Relaxed structures: Mo8Ru

One point defect at a time was put into Mo8Ru: Mo vacancy (next to 6 Mo and 2 Ru); Mo vacancy (next to 8 Mo); Ru-on-Mo antisite (next to 8 Mo). The perfect cell has 27 atoms. Its lattice was held, and the atoms relaxed.

Mo8Ru (I4/mmm), relaxed in r2SCAN+SOC:
{"group": "I4/mmm", "cell": {"a": 9.414, "c": 3.141}, "sites": [["Mo", "8h", 0.1683, 0.1683, 0.5], ["Mo", "8i", 0, 0.3313, 0], ["Ru", "2a", 0, 0, 0]]}

A neutral Mo vacancy (next to 6 Mo and 2 Ru) in Mo8Ru (I4/mmm), 27-atom cell, relaxed in r2SCAN:
{"group": "Fmm2", "cell": {"a": 9.422, "b": 13.311, "c": 13.311}, "sites": [["Mo", "4a", 0, 0, 0.666], ["Mo", "8c", 0, 0.1646, 0.8357], ["Mo", "8c", 0, 0.1648, 0.1666], ["Mo", "8c", 0, 0.1664, 0.4994], ["Mo", "8d", 0.167, 0, 0.1658], ["Mo", "8d", 0.1699, 0, 0.5007], ["Mo", "16e", 0.1669, 0.1652, 0.9988], ["Mo", "16e", 0.1672, 0.1656, 0.6672], ["Mo", "16e", 0.1673, 0.1679, 0.3339], ["Ru", "4a", 0, 0, 0.3334], ["Ru", "8d", 0.1676, 0, 0.8313]]}

A neutral Mo vacancy (next to 6 Mo and 2 Ru) in Mo8Ru (I4/mmm), 27-atom cell, relaxed in PBEsol:
{"group": "Fmm2", "cell": {"a": 9.362, "b": 13.223, "c": 13.223}, "sites": [["Mo", "4a", 0, 0, 0.6659], ["Mo", "8c", 0, 0.1647, 0.8356], ["Mo", "8c", 0, 0.1647, 0.1666], ["Mo", "8c", 0, 0.1663, 0.4994], ["Mo", "8d", 0.1666, 0, 0.1658], ["Mo", "8d", 0.1698, 0, 0.5007], ["Mo", "16e", 0.1665, 0.1648, 0.9988], ["Mo", "16e", 0.1671, 0.1656, 0.6672], ["Mo", "16e", 0.1672, 0.1677, 0.3339], ["Ru", "4a", 0, 0, 0.3336], ["Ru", "8d", 0.1669, 0, 0.8318]]}

A neutral Mo vacancy (next to 8 Mo) in Mo8Ru (I4/mmm), 27-atom cell, relaxed in r2SCAN:
{"group": "Imm2", "cell": {"a": 9.412, "b": 9.422, "c": 9.412}, "sites": [["Mo", "2b", 0, 0.5, 0.6666], ["Mo", "4c", 0.1686, 0, 0.1672], ["Mo", "4c", 0.1692, 0, 0.5011], ["Mo", "4c", 0.17, 0, 0.8314], ["Mo", "4d", 0, 0.1674, 0.6675], ["Mo", "4d", 0, 0.1679, 0.3319], ["Mo", "8e", 0.167, 0.3341, 0.1671], ["Mo", "8e", 0.1681, 0.3325, 0.8316], ["Mo", "8e", 0.1691, 0.3322, 0.5012], ["Ru", "2b", 0, 0.5, 0.0025], ["Ru", "4d", 0, 0.1657, 0.0007]]}

A neutral Mo vacancy (next to 8 Mo) in Mo8Ru (I4/mmm), 27-atom cell, relaxed in PBEsol:
{"group": "Imm2", "cell": {"a": 9.35, "b": 9.362, "c": 9.35}, "sites": [["Mo", "2b", 0, 0.5, 0.6668], ["Mo", "4c", 0.1684, 0, 0.1671], ["Mo", "4c", 0.1693, 0, 0.5011], ["Mo", "4c", 0.17, 0, 0.8315], ["Mo", "4d", 0, 0.1673, 0.6676], ["Mo", "4d", 0, 0.1679, 0.3318], ["Mo", "8e", 0.1664, 0.3343, 0.1673], ["Mo", "8e", 0.1679, 0.3323, 0.8318], ["Mo", "8e", 0.1688, 0.3326, 0.5009], ["Ru", "2b", 0, 0.5, 0.0025], ["Ru", "4d", 0, 0.1656, 0.0007]]}

A neutral Ru-on-Mo antisite (next to 8 Mo) in Mo8Ru (I4/mmm), 27-atom cell, relaxed in r2SCAN:
{"group": "Imm2", "cell": {"a": 9.412, "b": 9.422, "c": 9.412}, "sites": [["Mo", "2b", 0, 0.5, 0.6669], ["Mo", "4c", 0.1691, 0, 0.5003], ["Mo", "4c", 0.1692, 0, 0.1684], ["Mo", "4c", 0.1712, 0, 0.8309], ["Mo", "4d", 0, 0.1665, 0.6682], ["Mo", "4d", 0, 0.1682, 0.3313], ["Mo", "8e", 0.1682, 0.3326, 0.8316], ["Mo", "8e", 0.1691, 0.3321, 0.1674], ["Mo", "8e", 0.1693, 0.3327, 0.5012], ["Ru", "2b", 0, 0.5, 0.0032], ["Ru", "2b", 0, 0.5, 0.3309], ["Ru", "4d", 0, 0.1634, 0]]}

A neutral Ru-on-Mo antisite (next to 8 Mo) in Mo8Ru (I4/mmm), 27-atom cell, relaxed in PBEsol:
{"group": "Imm2", "cell": {"a": 9.35, "b": 9.362, "c": 9.35}, "sites": [["Mo", "2b", 0, 0.5, 0.6674], ["Mo", "4c", 0.1695, 0, 0.5003], ["Mo", "4c", 0.1697, 0, 0.1691], ["Mo", "4c", 0.1726, 0, 0.8301], ["Mo", "4d", 0, 0.1662, 0.6682], ["Mo", "4d", 0, 0.1678, 0.3314], ["Mo", "8e", 0.1673, 0.3321, 0.8325], ["Mo", "8e", 0.1677, 0.3313, 0.1667], ["Mo", "8e", 0.1691, 0.3329, 0.5012], ["Ru", "2b", 0, 0.5, 0.0033], ["Ru", "2b", 0, 0.5, 0.3316], ["Ru", "4d", 0, 0.158, 0.9989]]}

A neutral Ru-on-Mo antisite (next to 8 Mo) in Mo8Ru (I4/mmm), 27-atom cell, relaxed in r2SCAN+SOC:
{"group": "Imm2", "cell": {"a": 9.414, "b": 9.423, "c": 9.414}, "sites": [["Mo", "2b", 0, 0.5, 0.6669], ["Mo", "4c", 0.1691, 0, 0.5003], ["Mo", "4c", 0.1692, 0, 0.1683], ["Mo", "4c", 0.1713, 0, 0.8309], ["Mo", "4d", 0, 0.1665, 0.6681], ["Mo", "4d", 0, 0.1681, 0.3313], ["Mo", "8e", 0.1682, 0.3326, 0.8316], ["Mo", "8e", 0.1692, 0.332, 0.1674], ["Mo", "8e", 0.1693, 0.3328, 0.5012], ["Ru", "2b", 0, 0.5, 0.0034], ["Ru", "2b", 0, 0.5, 0.3308], ["Ru", "4d", 0, 0.1633, 0.9999]]}
